Relaxed structures: Pb3S2Se

One point defect at a time was put into Pb3S2Se: Se vacancy; Pb vacancy (next to 6 S). The perfect cell has 24 atoms. Its lattice was held, and the atoms relaxed.

A neutral Se vacancy in Pb3S2Se (P4/mmm), 24-atom cell, relaxed in r2SCAN:
23
Lattice="-4.2762 4.2762 0 -4.2762 -4.2762 0 4.2762 0 18.1317" pbc="T T T"
S -6.344 -2.142 0.065
Pb -4.333 -0.018 0.075
Pb -0.057 0.01 0.076
S -6.305 2.134 0.218
S -4.177 -0.088 2.915
S 0.098 0.083 2.915
Pb -2.234 2.131 2.941
Pb -2.241 -2.143 3.011
Se -2.265 2.125 6.094
Pb -4.207 -0.409 6.151
Pb 0.076 0.398 6.151
Pb -2.376 -2.141 8.696
S -4.252 -0.131 8.986
S 0.039 0.116 8.986
Pb -2.31 2.144 9.059
Se -2.07 -2.14 12.083
Pb -4.268 -0.018 12.146
Pb 0.007 0.015 12.146
Se -2.088 2.136 12.199
S -4.18 0.012 15.044
S 0.097 -0.018 15.044
Pb -2.189 -2.141 15.082
Pb -2.228 2.136 15.157

A neutral Se vacancy in Pb3S2Se (P4/mmm), 24-atom cell, relaxed in PBEsol:
23
Lattice="-4.2243 4.2243 0 -4.2243 -4.2243 0 4.2243 0 17.9137" pbc="T T T"
Pb -4.241 -0.014 0.027
Pb -0.017 0.007 0.027
S -6.284 2.109 0.15
Pb -2.176 2.109 2.918
Pb -2.209 -2.116 3.037
S -4.198 -0.097 2.974
S 0.027 0.089 2.974
Se -2.279 2.109 5.949
Pb -4.125 -0.368 5.982
Pb 0.099 0.36 5.982
Pb -2.241 -2.115 8.755
S -4.208 -0.1 8.924
S 0.016 0.091 8.924
Pb -2.202 2.109 8.956
Se -2.055 -2.116 11.814
Pb -4.216 -0.025 11.946
Pb 0.008 0.018 11.946
Se -2.104 2.108 12.014
Pb -2.118 -2.115 14.947
S -4.185 -0.007 14.945
S 0.04 -0.001 14.945
Pb -2.125 2.109 15.027
S -2.087 -2.116 17.883

A neutral Pb vacancy (next to 6 S) in Pb3S2Se (P4/mmm), 24-atom cell, relaxed in r2SCAN:
{"group": "I4/mmm", "cell": {"a": 6.047, "c": 36.263}, "sites": [["Pb", "2b", 0, 0, 0.5], ["Pb", "4d", 0, 0.5, 0.25], ["Pb", "4e", 0, 0, 0.1599], ["Pb", "4e", 0, 0, 0.3333], ["Pb", "8g", 0, 0.5, 0.075], ["S", "4c", 0, 0.5, 0], ["S", "4e", 0, 0, 0.0853], ["S", "4e", 0, 0, 0.2548], ["S", "4e", 0, 0, 0.4194], ["Se", "8g", 0, 0.5, 0.1653]]}

A neutral Pb vacancy (next to 6 S) in Pb3S2Se (P4/mmm), 24-atom cell, relaxed in PBEsol:
{"group": "I4/mmm", "cell": {"a": 5.974, "c": 35.827}, "sites": [["Pb", "2b", 0, 0, 0.5], ["Pb", "4d", 0, 0.5, 0.25], ["Pb", "4e", 0, 0, 0.1616], ["Pb", "4e", 0, 0, 0.3342], ["Pb", "8g", 0, 0.5, 0.0756], ["S", "4c", 0, 0.5, 0], ["S", "4e", 0, 0, 0.0859], ["S", "4e", 0, 0, 0.2539], ["S", "4e", 0, 0, 0.4186], ["Se", "8g", 0, 0.5, 0.1652]]}
